Relaxed structures: InGaO2

Sheets with different numbers of (0001) layers were taken from layered InGaO2, stacked as in the bulk. Indices refer to the conventional cell of the ordered crystal (P3m1). Each sheet stands free in vacuum, and its atoms and in-plane lattice relaxed.

InGaO2 (P3m1), relaxed in PBE+D3(BJ) (VASP):
{"group": "P3m1", "cell": {"a": 3.201, "c": 7.255}, "sites": [["Ga", "1b", "1/3", "2/3", 0.5349], ["In", "1a", 0, 0, 0.9841], ["O", "1a", 0, 0, 0.4549], ["O", "1b", "1/3", "2/3", 0.7868]]}

A sheet of InGaO2 (P3m1), 1 layer, relaxed in PBE+D3(BJ) (VASP):
4
Lattice="3.2017 0 0 -1.6009 2.7728 0 0 0 16.8413" pbc="T T F"
O 1.601 0.924 6.489
Ga 0 0 7.083
O 0 0 8.911
In 1.601 0.924 10.347

A sheet of InGaO2 (P3m1), 2 layers, relaxed in PBE+D3(BJ) (VASP):
8
Lattice="3.2021 0 0 -1.6011 2.7731 0 0 0 24.6906" pbc="T T F"
O 1.601 0.924 6.764
Ga 0 0 7.359
O 0 0 9.186
In 1.601 0.924 10.621
O 1.601 0.924 14.074
Ga 0 0 14.655
O 0 0 16.483
In 1.601 0.924 17.915

A sheet of InGaO2 (P3m1), 3 layers, relaxed in PBE+D3(BJ) (VASP):
12
Lattice="3.2026 0 0 -1.6013 2.7735 0 0 0 32.5398" pbc="T T F"
O 1.601 0.925 7.054
Ga 0 0 7.649
O 0 0 9.476
In 1.601 0.925 10.912
O 1.601 0.925 14.352
Ga 0 0 14.93
O 0 0 16.759
In 1.601 0.925 18.19
O 1.601 0.925 21.632
Ga 0 0 22.212
O 0 0 24.041
In 1.601 0.925 25.472

A sheet of InGaO2 (P3m1), 4 layers, relaxed in PBE+D3(BJ) (VASP):
16
Lattice="3.2026 0 0 -1.6013 2.7735 0 0 0 40.389" pbc="T T F"
O 1.601 0.924 7.381
Ga 0 0 7.976
O 0 0 9.804
In 1.601 0.924 11.238
O 1.601 0.924 14.659
Ga 0 0 15.237
O 0 0 17.065
In 1.601 0.924 18.496
O 1.601 0.924 21.896
Ga 0 0 22.475
O 0 0 24.302
In 1.601 0.924 25.734
O 1.601 0.924 29.153
Ga 0 0 29.733
O 0 0 31.561
In 1.601 0.924 32.993
